Relaxed structures: Sc4Zr2Al2SiC

A uniaxial stress strained Sc4Zr2Al2SiC along [100]. Positive strain is tensile. Indices refer to the conventional cell of the ordered crystal (I4/mmm). On the tetragonal axes of the simpler crystal in which Si and C aren't told apart, [100] is of the type <110>. The atoms and the rest of the lattice relaxed, so that the only stress is the imposed one.

Sc4Zr2Al2SiC (I4/mmm), -1.2% uniaxial strain along [100], relaxed in r2SCAN (VASP):
{"group": "Immm", "cell": {"a": 6.557, "b": 6.675, "c": 9.542}, "sites": [["Al", "4j", 0, 0.5, 0.2503], ["C", "2c", 0, 0, 0.5], ["Sc", "8n", 0.2371, 0.2341, 0.5], ["Si", "2a", 0, 0, 0], ["Zr", "4i", 0, 0, 0.2638]]}

Sc4Zr2Al2SiC (I4/mmm), -1.2% uniaxial strain along [100], relaxed in PBEsol (VASP):
{"group": "Immm", "cell": {"a": 6.497, "b": 6.617, "c": 9.475}, "sites": [["Al", "4j", 0, 0.5, 0.2503], ["C", "2c", 0, 0, 0.5], ["Sc", "8n", 0.2369, 0.2337, 0.5], ["Si", "2a", 0, 0, 0], ["Zr", "4i", 0, 0, 0.2643]]}

Sc4Zr2Al2SiC (I4/mmm), -2.4% uniaxial strain along [100], relaxed in r2SCAN (VASP):
{"group": "Immm", "cell": {"a": 6.477, "b": 6.716, "c": 9.547}, "sites": [["Al", "4j", 0, 0.5, 0.2505], ["C", "2c", 0, 0, 0.5], ["Sc", "8n", 0.2386, 0.2326, 0.5], ["Si", "2a", 0, 0, 0], ["Zr", "4i", 0, 0, 0.2636]]}

Sc4Zr2Al2SiC (I4/mmm), -2.4% uniaxial strain along [100], relaxed in PBEsol (VASP):
{"group": "Immm", "cell": {"a": 6.418, "b": 6.66, "c": 9.48}, "sites": [["Al", "4j", 0, 0.5, 0.2493], ["C", "2a", 0, 0, 0], ["Sc", "8n", 0.2385, 0.2322, 0], ["Si", "2c", 0, 0, 0.5], ["Zr", "4i", 0, 0, 0.2359]]}

Sc4Zr2Al2SiC (I4/mmm), -3.6% uniaxial strain along [100], relaxed in r2SCAN (VASP):
{"group": "Immm", "cell": {"a": 6.397, "b": 6.758, "c": 9.554}, "sites": [["Al", "4j", 0, 0.5, 0.2508], ["C", "2c", 0, 0, 0.5], ["Sc", "8n", 0.2402, 0.2311, 0.5], ["Si", "2a", 0, 0, 0], ["Zr", "4i", 0, 0, 0.2635]]}

Sc4Zr2Al2SiC (I4/mmm), -3.6% uniaxial strain along [100], relaxed in PBEsol (VASP):
{"group": "Immm", "cell": {"a": 6.339, "b": 6.704, "c": 9.485}, "sites": [["Al", "4j", 0, 0.5, 0.251], ["C", "2c", 0, 0, 0.5], ["Sc", "8n", 0.2401, 0.2306, 0.5], ["Si", "2a", 0, 0, 0], ["Zr", "4i", 0, 0, 0.264]]}

Sc4Zr2Al2SiC (I4/mmm), -3.6% uniaxial strain along [100], other dimensions held, relaxed in r2SCAN (VASP):
{"group": "Immm", "cell": {"a": 6.397, "b": 6.636, "c": 9.536}, "sites": [["Al", "4j", 0, 0.5, 0.2507], ["C", "2c", 0, 0, 0.5], ["Sc", "8n", 0.2388, 0.2328, 0.5], ["Si", "2a", 0, 0, 0], ["Zr", "4i", 0, 0, 0.263]]}

Sc4Zr2Al2SiC (I4/mmm), -3.6% uniaxial strain along [100], other dimensions held, relaxed in PBEsol (VASP):
{"group": "Immm", "cell": {"a": 6.339, "b": 6.576, "c": 9.47}, "sites": [["Al", "4j", 0, 0.5, 0.2508], ["C", "2c", 0, 0, 0.5], ["Sc", "8n", 0.2386, 0.2325, 0.5], ["Si", "2a", 0, 0, 0], ["Zr", "4i", 0, 0, 0.2636]]}
